Relaxed structures: ScInGa2O6

A uniaxial stress strained ScInGa2O6 along [1-100]. Positive strain is tensile. The atoms and the rest of the lattice relaxed, so that the only stress is the imposed one.

ScInGa2O6 (R3), -1.2% uniaxial strain along [1-100], relaxed in PBEsol (VASP):
10
Lattice="-1.4756 -4.6851 -2.5989 2.9674 -4.6964 0.0113 -1.4753 -4.6974 2.6209" pbc="T T T"
O 0.107 -5.929 -1.84
O -1.606 -8.169 -1.054
O 1.723 -8.168 -0.869
Ga 0.021 -11.965 0.033
In 0.003 -8.974 0.027
Sc 0.014 -5.046 0.009
Ga -0.004 -2.088 0.001
O -1.619 -5.94 0.853
O 1.534 -5.939 1.032
O -0.091 -8.176 1.973

ScInGa2O6 (R3), -2.4% uniaxial strain along [1-100], relaxed in PBEsol (VASP):
10
Lattice="-1.453 -4.6936 -2.6016 2.9365 -4.7155 0.0225 -1.4518 -4.7178 2.6447" pbc="T T T"
O 0.11 -5.943 -1.835
O -1.579 -8.194 -1.047
O 1.707 -8.192 -0.856
Sc 0.028 -5.061 0.018
Ga -0.007 -2.1 0.001
Ga 0.04 -12.002 0.064
In 0.004 -9.008 0.054
O -1.588 -5.964 0.874
O 1.521 -5.962 1.054
O -0.077 -8.208 2

ScInGa2O6 (R3), -3.6% uniaxial strain along [1-100], relaxed in PBEsol (VASP):
10
Lattice="-1.4306 -4.7029 -2.604 2.9054 -4.7352 0.034 -1.4283 -4.7391 2.668" pbc="T T T"
O 0.112 -5.958 -1.829
O -1.553 -8.22 -1.039
O 1.69 -8.217 -0.845
Sc 0.042 -5.077 0.027
Ga -0.011 -2.112 0.002
Ga 0.06 -12.041 0.096
In 0.005 -9.043 0.08
O -1.558 -5.989 0.895
O 1.509 -5.986 1.077
O -0.064 -8.241 2.027

ScInGa2O6 (R3), -3.6% uniaxial strain along [1-100], other dimensions held, relaxed in PBEsol (VASP):
10
Lattice="-1.445 -4.6784 -2.5962 2.8899 -4.6784 0 -1.445 -4.6784 2.5962" pbc="T T T"
O 0.093 -5.915 -1.841
O -1.586 -8.155 -1.079
O 1.669 -8.14 -0.892
Ga 0.013 -11.918 0.005
In -0.016 -8.945 0.015
Sc 0.017 -5.029 -0.01
Ga -0.012 -2.09 -0.007
O -1.582 -5.924 0.841
O 1.495 -5.914 1.023
O -0.091 -8.147 1.944
